Relaxed structures: TlAlI4

One point defect at a time was put into TlAlI4: I vacancy (site 1 of 4); I vacancy (site 4 of 4); He interstitial. The perfect cell has 24 atoms. Its lattice was held, and the atoms relaxed.

TlAlI4 (P21/c), relaxed in HSE06:
{"group": "P2_1/c", "cell": {"a": 8.331, "b": 8.306, "c": 16.466, "beta": 95.19}, "sites": [["Al", "4e", 0.2505, 0.1392, 0.8596], ["I", "4e", 0.076, 0.2479, 0.4658], ["I", "4e", 0.0768, 0.11, 0.7252], ["I", "4e", 0.3562, 0.6348, 0.4087], ["I", "4e", 0.4815, 0.1692, 0.3385], ["Tl", "4e", 0.248, 0.0139, 0.1379]]}

TlAlI4 (P21/c), relaxed in PBEsol:
{"group": "P2_1/c", "cell": {"a": 7.943, "b": 7.86, "c": 15.923, "beta": 95.59}, "sites": [["Al", "4e", 0.2518, 0.1366, 0.8595], ["I", "4e", 0.0691, 0.0995, 0.7201], ["I", "4e", 0.0697, 0.2384, 0.4678], ["I", "4e", 0.3594, 0.6524, 0.4139], ["I", "4e", 0.4915, 0.159, 0.3348], ["Tl", "4e", 0.2448, 0.0176, 0.1385]]}

A neutral I vacancy (site 1 of 4) in TlAlI4 (P21/c), 24-atom cell, spin-polarized, relaxed in HSE06:
23
Lattice="0 -8.3064 0 -8.3311 0 -0.0158 1.5214 0 -16.3956" pbc="T T T"
I 0.901 -6.393 -15.957
I -1.464 -1.268 -14.904
Tl -4.78 -0.113 -14.277
Al -0.654 -7.285 -14.143
I -2.627 -5.701 -13.783
I -6.398 -3.273 -12.796
I 0.644 -7.434 -11.966
I -3.244 -1.396 -10.897
Al -5.193 -3.006 -10.567
Tl -1.015 -4.261 -10.526
I -4.355 -5.266 -9.751
I -6.835 -2.077 -8.845
I -0.001 -6.136 -7.589
I -2.423 -2.916 -6.621
Al -1.607 -5.195 -5.848
Tl -5.795 -3.838 -5.751
I -3.576 -6.785 -5.499
I -7.376 -0.843 -4.459
I -0.371 -4.996 -3.627
I -4.264 -2.796 -2.578
Tl -2.083 -8.154 -2.482
Al -6.252 -1.177 -2.139
I -5.248 -7.193 -1.392

A neutral I vacancy (site 1 of 4) in TlAlI4 (P21/c), 24-atom cell, spin-polarized, relaxed in PBEsol:
23
Lattice="0 -7.8601 0 -7.9428 0 0.0179 1.5152 0 -15.8511" pbc="T T T"
I 0.973 -5.865 -15.437
I -1.287 -1.277 -14.551
Tl -4.558 -0.178 -13.844
Al -0.569 -6.858 -13.663
I -2.569 -5.326 -13.223
I -6.141 -3.163 -12.406
I 0.731 -7.09 -11.491
I -2.976 -1.25 -10.637
Tl -0.905 -4.073 -10.164
Al -4.921 -2.844 -10.187
I -4.126 -5.094 -9.297
I -6.534 -1.857 -8.468
I 0.09 -5.892 -7.364
I -2.302 -2.65 -6.44
Al -1.505 -4.922 -5.617
Tl -5.522 -3.682 -5.587
I -3.443 -6.535 -5.208
I -7.027 -0.708 -4.454
I -0.257 -4.666 -3.404
I -4.077 -2.75 -2.459
Tl -1.871 -7.821 -2.241
Al -6.033 -1.071 -2.084
I -4.964 -6.689 -1.282

A neutral I vacancy (site 1 of 4) in TlAlI4 (P21/c), 24-atom cell, spin-polarized, relaxed in r2SCAN:
23
Lattice="0 -8.0723 0 -8.1775 0 0.0251 1.5736 0 -16.225" pbc="T T T"
I 0.953 -6.056 -15.777
I -1.315 -1.269 -14.821
Tl -4.673 -0.166 -14.161
Al -0.58 -7.042 -13.985
I -2.584 -5.5 -13.572
I -6.256 -3.218 -12.646
I 0.722 -7.248 -11.806
I -3.095 -1.302 -10.815
Tl -0.926 -4.161 -10.404
Al -5.045 -2.91 -10.415
I -4.245 -5.175 -9.555
I -6.667 -1.931 -8.692
I 0.047 -6.024 -7.515
I -2.351 -2.772 -6.552
Al -1.55 -5.058 -5.761
Tl -5.678 -3.784 -5.711
I -3.499 -6.678 -5.39
I -7.203 -0.766 -4.477
I -0.311 -4.822 -3.536
I -4.201 -2.808 -2.494
Tl -1.954 -8.014 -2.347
Al -6.156 -1.124 -2.125
I -5.124 -6.926 -1.348

A neutral I vacancy (site 4 of 4) in TlAlI4 (P21/c), 24-atom cell, spin-polarized, relaxed in HSE06:
23
Lattice="0 -8.3064 0 -8.3311 0 -0.0158 1.5214 0 -16.3956" pbc="T T T"
I 0.76 -6.219 -15.926
I -1.611 -1.104 -15
Tl -4.986 -0.068 -14.35
Al -0.797 -7.139 -14.144
I -2.755 -5.554 -13.73
I -6.511 -3.277 -12.758
I 0.453 -7.425 -11.952
I -3.372 -1.364 -10.862
Tl -1.144 -4.238 -10.69
Al -5.336 -2.945 -10.523
I -4.497 -5.182 -9.616
I -7.018 -2.01 -8.847
I -0.272 -6.131 -7.75
Tl -5.88 -4.219 -6.238
I -2.546 -2.938 -6.233
Al -1.643 -5.27 -5.761
I -3.572 -6.894 -5.352
I -6.717 -1.068 -4.487
I -0.125 -5.219 -3.738
Al -5.543 -0.931 -2.228
Tl -2.416 -0.111 -2.183
I -5.394 -6.825 -1.309
I -6.809 -2.396 -0.551

A neutral I vacancy (site 4 of 4) in TlAlI4 (P21/c), 24-atom cell, spin-polarized, relaxed in PBEsol:
23
Lattice="0 -7.8601 0 -7.9428 0 0.0179 1.5152 0 -15.8511" pbc="T T T"
I 0.892 -5.828 -15.427
I -1.476 -1.174 -14.593
Al -0.703 -6.771 -13.682
Tl -4.701 -0.121 -13.739
I -2.634 -5.162 -13.226
I -6.204 -3.175 -12.389
I 0.522 -7.108 -11.473
I -3.075 -1.232 -10.54
Tl -1.006 -4.08 -10.278
Al -5.034 -2.815 -10.151
I -4.233 -5.044 -9.196
I -6.709 -1.842 -8.484
I -0.122 -5.963 -7.475
I -2.384 -2.673 -6.137
Tl -5.618 -3.934 -5.946
Al -1.566 -5.02 -5.577
I -3.504 -6.636 -5.196
I -6.632 -0.913 -4.359
I -0.15 -4.922 -3.476
Al -5.267 -0.841 -2.168
Tl -2.031 -0.028 -2.134
I -4.978 -6.297 -1.234
I -6.73 -2.194 -0.514

A neutral I vacancy (site 4 of 4) in TlAlI4 (P21/c), 24-atom cell, spin-polarized, relaxed in r2SCAN:
23
Lattice="0 -8.0723 0 -8.1775 0 0.0251 1.5736 0 -16.225" pbc="T T T"
I 0.879 -6.026 -15.766
I -1.488 -1.158 -14.841
Tl -4.822 -0.105 -14.055
Al -0.696 -6.945 -13.989
I -2.64 -5.335 -13.564
I -6.338 -3.201 -12.613
I 0.539 -7.237 -11.775
I -3.202 -1.274 -10.716
Tl -1.034 -4.15 -10.506
Al -5.163 -2.872 -10.369
I -4.36 -5.127 -9.467
I -6.829 -1.911 -8.679
I -0.132 -6.074 -7.623
I -2.44 -2.816 -6.291
Tl -5.777 -4.052 -6.046
Al -1.606 -5.162 -5.725
I -3.542 -6.796 -5.393
I -6.791 -0.952 -4.432
I -0.23 -5.057 -3.596
Al -5.474 -0.875 -2.222
Tl -2.199 -0.133 -2.208
I -5.143 -6.534 -1.332
I -6.863 -2.242 -0.528

A neutral He interstitial in TlAlI4 (P21/c), 24-atom cell, relaxed in HSE06:
25
Lattice="0 -8.3064 0 -8.3311 0 -0.0158 1.5214 0 -16.3956" pbc="T T T"
I 0.897 -6.231 -15.732
I -1.55 -1.133 -14.928
Tl -4.929 -0.198 -14.092
Al -0.732 -7.204 -14.026
I -2.71 -5.658 -13.599
I -6.536 -3.308 -12.689
I 0.512 -7.496 -11.829
I -3.303 -1.473 -10.886
Al -5.274 -3.04 -10.498
Tl -1.097 -4.327 -10.397
I -4.487 -5.31 -9.659
I -6.857 -2.054 -8.758
I 0.107 -6.27 -7.602
I -2.314 -3.039 -6.795
Tl -5.697 -4.009 -5.967
Al -1.521 -5.287 -5.901
I -3.483 -6.866 -5.535
I -7.415 -0.813 -4.508
I -0.312 -4.972 -3.687
I -4.064 -2.546 -2.909
Al -6.058 -1.054 -2.373
Tl -1.856 -8.078 -2.228
I -5.257 -7.102 -1.522
I -7.545 -2.104 -0.587
He -3.372 -4.273 -0.164

A neutral He interstitial in TlAlI4 (P21/c), 24-atom cell, relaxed in PBEsol:
25
Lattice="0 -7.8601 0 -7.9428 0 0.0179 1.5152 0 -15.8511" pbc="T T T"
I 1.03 -5.84 -15.241
I -1.431 -1.169 -14.501
Al -0.638 -6.799 -13.559
Tl -4.656 -0.198 -13.583
I -2.605 -5.236 -13.119
I -6.215 -3.176 -12.317
I 0.582 -7.125 -11.35
I -3.01 -1.289 -10.533
Tl -0.97 -4.097 -10.055
Al -4.963 -2.881 -10.119
I -4.212 -5.156 -9.252
I -6.556 -1.87 -8.4
I 0.157 -6.009 -7.389
I -2.224 -2.75 -6.629
Al -1.469 -5 -5.697
Tl -5.469 -3.79 -5.728
I -3.411 -6.6 -5.289
I -7.12 -0.739 -4.414
I -0.261 -4.656 -3.48
I -3.792 -2.5 -2.836
Al -5.774 -0.999 -2.269
Tl -1.746 -7.646 -2.122
I -5 -6.601 -1.383
I -7.265 -2.068 -0.495
He -3.103 -4.071 -0.168

A neutral He interstitial in TlAlI4 (P21/c), 24-atom cell, relaxed in r2SCAN:
25
Lattice="0 -8.0723 0 -8.1775 0 0.0251 1.5736 0 -16.225" pbc="T T T"
I 0.993 -6.019 -15.575
I -1.457 -1.167 -14.792
Al -0.66 -6.993 -13.88
Tl -4.787 -0.187 -13.903
I -2.63 -5.419 -13.461
I -6.357 -3.234 -12.556
I 0.564 -7.297 -11.664
I -3.142 -1.359 -10.743
Al -5.103 -2.954 -10.352
Tl -0.995 -4.199 -10.298
I -4.339 -5.241 -9.515
I -6.687 -1.948 -8.614
I 0.126 -6.144 -7.537
I -2.263 -2.876 -6.733
Tl -5.608 -3.899 -5.852
Al -1.497 -5.139 -5.833
I -3.449 -6.744 -5.454
I -7.276 -0.777 -4.46
I -0.292 -4.81 -3.607
I -3.94 -2.533 -2.858
Al -5.928 -1.025 -2.309
Tl -1.791 -7.857 -2.186
I -5.149 -6.825 -1.449
I -7.411 -2.1 -0.525
He -3.248 -4.172 -0.165
